Relaxed structures: VPd2Pt

In VPd2Pt, every V atom was replaced by Mn, Nb or Ta. Each began in the structure of VPd2Pt, and the atoms and the lattice relaxed within its symmetry.

VPd2Pt (P4/mmm), spin-polarized, relaxed in revTPSS (VASP):
{"group": "P4/mmm", "cell": {"a": 3.83, "c": 3.902}, "sites": [["Pd", "2e", 0, 0.5, 0.5], ["Pt", "1c", 0.5, 0.5, 0], ["V", "1a", 0, 0, 0]]}

VPd2Pt (P4/mmm), spin-polarized, relaxed in MS-B86bl (VASP):
{"group": "P4/mmm", "cell": {"a": 3.835, "c": 3.929}, "sites": [["Pd", "2e", 0, 0.5, 0.5], ["Pt", "1c", 0.5, 0.5, 0], ["V", "1a", 0, 0, 0]]}

MnPd2Pt (P4/mmm), spin-polarized, relaxed in revTPSS (VASP):
{"group": "P4/mmm", "cell": {"a": 3.861, "c": 3.87}, "sites": [["Mn", "1a", 0, 0, 0], ["Pd", "2e", 0, 0.5, 0.5], ["Pt", "1c", 0.5, 0.5, 0]]}

MnPd2Pt (P4/mmm), spin-polarized, relaxed in MS-B86bl (VASP):
{"group": "P4/mmm", "cell": {"a": 3.889, "c": 3.872}, "sites": [["Mn", "1a", 0, 0, 0], ["Pd", "2e", 0, 0.5, 0.5], ["Pt", "1c", 0.5, 0.5, 0]]}

MnPd2Pt (P4/mmm), spin-polarized, relaxed in HISS (our DFT code):
{"group": "P4/mmm", "cell": {"a": 3.921, "c": 3.928}, "sites": [["Mn", "1a", 0, 0, 0], ["Pd", "2e", 0, 0.5, 0.5], ["Pt", "1c", 0.5, 0.5, 0]]}

MnPd2Pt (P4/mmm), spin-polarized, relaxed in HSE06 (our DFT code):
{"group": "P4/mmm", "cell": {"a": 3.919, "c": 3.927}, "sites": [["Mn", "1a", 0, 0, 0], ["Pd", "2e", 0, 0.5, 0.5], ["Pt", "1c", 0.5, 0.5, 0]]}

NbPd2Pt (P4/mmm), relaxed in PBEsol (our DFT code):
{"group": "P4/mmm", "cell": {"a": 3.9, "c": 3.986}, "sites": [["Nb", "1a", 0, 0, 0], ["Pd", "2e", 0, 0.5, 0.5], ["Pt", "1c", 0.5, 0.5, 0]]}

NbPd2Pt (P4/mmm), relaxed in LDA (GPAW):
{"group": "P4/mmm", "cell": {"a": 3.874, "c": 3.945}, "sites": [["Nb", "1a", 0, 0, 0], ["Pd", "2e", 0, 0.5, 0.5], ["Pt", "1c", 0.5, 0.5, 0]]}

NbPd2Pt (P4/mmm), relaxed in revTPSS (VASP):
{"group": "P4/mmm", "cell": {"a": 3.915, "c": 3.995}, "sites": [["Nb", "1a", 0, 0, 0], ["Pd", "2e", 0, 0.5, 0.5], ["Pt", "1c", 0.5, 0.5, 0]]}

NbPd2Pt (P4/mmm), relaxed in MS-B86bl (VASP):
{"group": "P4/mmm", "cell": {"a": 3.906, "c": 4.003}, "sites": [["Nb", "1a", 0, 0, 0], ["Pd", "2e", 0, 0.5, 0.5], ["Pt", "1c", 0.5, 0.5, 0]]}

NbPd2Pt (P4/mmm), relaxed in HISS (our DFT code):
{"group": "P4/mmm", "cell": {"a": 3.873, "c": 4.066}, "sites": [["Nb", "1a", 0, 0, 0], ["Pd", "2e", 0, 0.5, 0.5], ["Pt", "1c", 0.5, 0.5, 0]]}

NbPd2Pt (P4/mmm), relaxed in HSE06 (our DFT code):
{"group": "P4/mmm", "cell": {"a": 3.887, "c": 4.055}, "sites": [["Nb", "1a", 0, 0, 0], ["Pd", "2e", 0, 0.5, 0.5], ["Pt", "1c", 0.5, 0.5, 0]]}

TaPd2Pt (P4/mmm), relaxed in PBEsol (our DFT code):
{"group": "P4/mmm", "cell": {"a": 3.898, "c": 3.988}, "sites": [["Pd", "2e", 0, 0.5, 0.5], ["Pt", "1c", 0.5, 0.5, 0], ["Ta", "1a", 0, 0, 0]]}

TaPd2Pt (P4/mmm), relaxed in LDA (GPAW):
{"group": "P4/mmm", "cell": {"a": 3.873, "c": 3.949}, "sites": [["Pd", "2e", 0, 0.5, 0.5], ["Pt", "1c", 0.5, 0.5, 0], ["Ta", "1a", 0, 0, 0]]}

TaPd2Pt (P4/mmm), relaxed in revTPSS (VASP):
{"group": "P4/mmm", "cell": {"a": 3.903, "c": 3.988}, "sites": [["Pd", "2e", 0, 0.5, 0.5], ["Pt", "1c", 0.5, 0.5, 0], ["Ta", "1a", 0, 0, 0]]}

TaPd2Pt (P4/mmm), relaxed in MS-B86bl (VASP):
{"group": "P4/mmm", "cell": {"a": 3.904, "c": 3.996}, "sites": [["Pd", "2e", 0, 0.5, 0.5], ["Pt", "1c", 0.5, 0.5, 0], ["Ta", "1a", 0, 0, 0]]}

TaPd2Pt (P4/mmm), relaxed in HISS (our DFT code):
{"group": "P4/mmm", "cell": {"a": 3.885, "c": 4.036}, "sites": [["Pd", "2e", 0, 0.5, 0.5], ["Pt", "1c", 0.5, 0.5, 0], ["Ta", "1a", 0, 0, 0]]}

TaPd2Pt (P4/mmm), relaxed in HSE06 (our DFT code):
{"group": "P4/mmm", "cell": {"a": 3.894, "c": 4.042}, "sites": [["Pd", "2e", 0, 0.5, 0.5], ["Pt", "1c", 0.5, 0.5, 0], ["Ta", "1a", 0, 0, 0]]}

TaPd2Pt (P4/mmm), held on the lattice of VPd2Pt, relaxed in r2SCAN (our DFT code):
{"group": "P4/mmm", "cell": {"a": 3.86, "c": 3.924}, "sites": [["Pd", "2e", 0, 0.5, 0.5], ["Pt", "1c", 0.5, 0.5, 0], ["Ta", "1a", 0, 0, 0]]}

TaPd2Pt (P4/mmm), held on the lattice of VPd2Pt, relaxed in PBEsol (our DFT code):
{"group": "P4/mmm", "cell": {"a": 3.827, "c": 3.887}, "sites": [["Pd", "2e", 0, 0.5, 0.5], ["Pt", "1c", 0.5, 0.5, 0], ["Ta", "1a", 0, 0, 0]]}

TaPd2Pt (P4/mmm), held on the lattice of VPd2Pt, relaxed in LDA (GPAW):
{"group": "P4/mmm", "cell": {"a": 3.799, "c": 3.849}, "sites": [["Pd", "2e", 0, 0.5, 0.5], ["Pt", "1c", 0.5, 0.5, 0], ["Ta", "1a", 0, 0, 0]]}

TaPd2Pt (P4/mmm), held on the lattice of VPd2Pt, relaxed in revTPSS (VASP):
{"group": "P4/mmm", "cell": {"a": 3.83, "c": 3.901}, "sites": [["Pd", "2e", 0, 0.5, 0.5], ["Pt", "1c", 0.5, 0.5, 0], ["Ta", "1a", 0, 0, 0]]}

TaPd2Pt (P4/mmm), held on the lattice of VPd2Pt, relaxed in MS-B86bl (VASP):
{"group": "P4/mmm", "cell": {"a": 3.835, "c": 3.929}, "sites": [["Pd", "2e", 0, 0.5, 0.5], ["Pt", "1c", 0.5, 0.5, 0], ["Ta", "1a", 0, 0, 0]]}

TaPd2Pt (P4/mmm), held on the lattice of VPd2Pt, relaxed in HISS (our DFT code):
{"group": "P4/mmm", "cell": {"a": 3.894, "c": 3.911}, "sites": [["Pd", "2e", 0, 0.5, 0.5], ["Pt", "1c", 0.5, 0.5, 0], ["Ta", "1a", 0, 0, 0]]}

TaPd2Pt (P4/mmm), held on the lattice of VPd2Pt, relaxed in HSE06 (our DFT code):
{"group": "P4/mmm", "cell": {"a": 3.865, "c": 3.935}, "sites": [["Pd", "2e", 0, 0.5, 0.5], ["Pt", "1c", 0.5, 0.5, 0], ["Ta", "1a", 0, 0, 0]]}
